Relaxed structures: BeTe

A uniaxial stress strained BeTe along [001]. Positive strain is tensile. The atoms and the rest of the lattice relaxed, so that the only stress is the imposed one.

BeTe (F-43m), relaxed in r2SCAN (VASP):
{"group": "F-43m", "cell": {"a": 5.663}, "sites": [["Be", "4a", 0, 0, 0], ["Te", "4d", 0.25, 0.25, 0.75]]}

BeTe (F-43m), relaxed in vdW-DF3-opt2 (Quantum ESPRESSO):
{"group": "F-43m", "cell": {"a": 5.614}, "sites": [["Be", "4a", 0, 0, 0], ["Te", "4c", 0.25, 0.25, 0.25]]}

BeTe (F-43m), relaxed in SCAN (GPAW):
{"group": "F-43m", "cell": {"a": 5.639}, "sites": [["Be", "4a", 0, 0, 0], ["Te", "4c", 0.25, 0.25, 0.25]]}

BeTe (F-43m), -1% uniaxial strain along [001], relaxed in r2SCAN (VASP):
{"group": "I-4m2", "cell": {"a": 4.015, "c": 5.606}, "sites": [["Be", "2a", 0, 0, 0], ["Te", "2d", 0, 0.5, 0.75]]}

BeTe (F-43m), -1% uniaxial strain along [001], relaxed in PBEsol (VASP):
{"group": "I-4m2", "cell": {"a": 3.98, "c": 5.556}, "sites": [["Be", "2a", 0, 0, 0], ["Te", "2c", 0, 0.5, 0.25]]}

BeTe (F-43m), -1% uniaxial strain along [001], relaxed in vdW-DF3-opt2 (Quantum ESPRESSO):
{"group": "I-4m2", "cell": {"a": 3.981, "c": 5.558}, "sites": [["Be", "2a", 0, 0, 0], ["Te", "2c", 0, 0.5, 0.25]]}

BeTe (F-43m), -1% uniaxial strain along [001], relaxed in SCAN (GPAW):
{"group": "I-4m2", "cell": {"a": 3.999, "c": 5.583}, "sites": [["Be", "2a", 0, 0, 0], ["Te", "2d", 0, 0.5, 0.75]]}

BeTe (F-43m), -0.5% uniaxial strain along [001], relaxed in r2SCAN (VASP):
{"group": "I-4m2", "cell": {"a": 4.01, "c": 5.634}, "sites": [["Be", "2a", 0, 0, 0], ["Te", "2d", 0, 0.5, 0.75]]}

BeTe (F-43m), -0.5% uniaxial strain along [001], relaxed in PBEsol (VASP):
{"group": "I-4m2", "cell": {"a": 3.974, "c": 5.584}, "sites": [["Be", "2a", 0, 0, 0], ["Te", "2d", 0, 0.5, 0.75]]}

BeTe (F-43m), -0.5% uniaxial strain along [001], relaxed in vdW-DF3-opt2 (Quantum ESPRESSO):
{"group": "I-4m2", "cell": {"a": 3.976, "c": 5.586}, "sites": [["Be", "2a", 0, 0, 0], ["Te", "2c", 0, 0.5, 0.25]]}

BeTe (F-43m), -0.5% uniaxial strain along [001], relaxed in SCAN (GPAW):
{"group": "I-4m2", "cell": {"a": 3.993, "c": 5.611}, "sites": [["Be", "2a", 0, 0, 0], ["Te", "2d", 0, 0.5, 0.75]]}

BeTe (F-43m), +0.5% uniaxial strain along [001], relaxed in r2SCAN (VASP):
{"group": "I-4m2", "cell": {"a": 3.999, "c": 5.691}, "sites": [["Be", "2a", 0, 0, 0], ["Te", "2d", 0, 0.5, 0.75]]}

BeTe (F-43m), +0.5% uniaxial strain along [001], relaxed in PBEsol (VASP):
{"group": "I-4m2", "cell": {"a": 3.963, "c": 5.64}, "sites": [["Be", "2a", 0, 0, 0], ["Te", "2d", 0, 0.5, 0.75]]}

BeTe (F-43m), +0.5% uniaxial strain along [001], relaxed in vdW-DF3-opt2 (Quantum ESPRESSO):
{"group": "I-4m2", "cell": {"a": 3.964, "c": 5.642}, "sites": [["Be", "2a", 0, 0, 0], ["Te", "2d", 0, 0.5, 0.75]]}

BeTe (F-43m), +0.5% uniaxial strain along [001], relaxed in SCAN (GPAW):
{"group": "I-4m2", "cell": {"a": 3.982, "c": 5.668}, "sites": [["Be", "2a", 0, 0, 0], ["Te", "2d", 0, 0.5, 0.75]]}

BeTe (F-43m), +1% uniaxial strain along [001], relaxed in r2SCAN (VASP):
{"group": "I-4m2", "cell": {"a": 3.993, "c": 5.719}, "sites": [["Be", "2a", 0, 0, 0], ["Te", "2d", 0, 0.5, 0.75]]}

BeTe (F-43m), +1% uniaxial strain along [001], relaxed in PBEsol (VASP):
{"group": "I-4m2", "cell": {"a": 3.957, "c": 5.668}, "sites": [["Be", "2a", 0, 0, 0], ["Te", "2d", 0, 0.5, 0.75]]}

BeTe (F-43m), +1% uniaxial strain along [001], relaxed in vdW-DF3-opt2 (Quantum ESPRESSO):
{"group": "I-4m2", "cell": {"a": 3.959, "c": 5.67}, "sites": [["Be", "2a", 0, 0, 0], ["Te", "2d", 0, 0.5, 0.75]]}

BeTe (F-43m), +1% uniaxial strain along [001], relaxed in SCAN (GPAW):
{"group": "I-4m2", "cell": {"a": 3.977, "c": 5.696}, "sites": [["Be", "2a", 0, 0, 0], ["Te", "2d", 0, 0.5, 0.75]]}

BeTe (F-43m), +1% uniaxial strain along [001], other dimensions held, relaxed in r2SCAN (VASP):
{"group": "I-4m2", "cell": {"a": 4.004, "c": 5.719}, "sites": [["Be", "2a", 0, 0, 0], ["Te", "2d", 0, 0.5, 0.75]]}

BeTe (F-43m), +1% uniaxial strain along [001], other dimensions held, relaxed in PBEsol (VASP):
{"group": "I-4m2", "cell": {"a": 3.968, "c": 5.668}, "sites": [["Be", "2a", 0, 0, 0], ["Te", "2d", 0, 0.5, 0.75]]}

BeTe (F-43m), +1% uniaxial strain along [001], other dimensions held, relaxed in vdW-DF3-opt2 (Quantum ESPRESSO):
{"group": "I-4m2", "cell": {"a": 3.97, "c": 5.67}, "sites": [["Be", "2a", 0, 0, 0], ["Te", "2d", 0, 0.5, 0.75]]}

BeTe (F-43m), +1% uniaxial strain along [001], other dimensions held, relaxed in SCAN (GPAW):
{"group": "I-4m2", "cell": {"a": 3.988, "c": 5.696}, "sites": [["Be", "2a", 0, 0, 0], ["Te", "2d", 0, 0.5, 0.75]]}
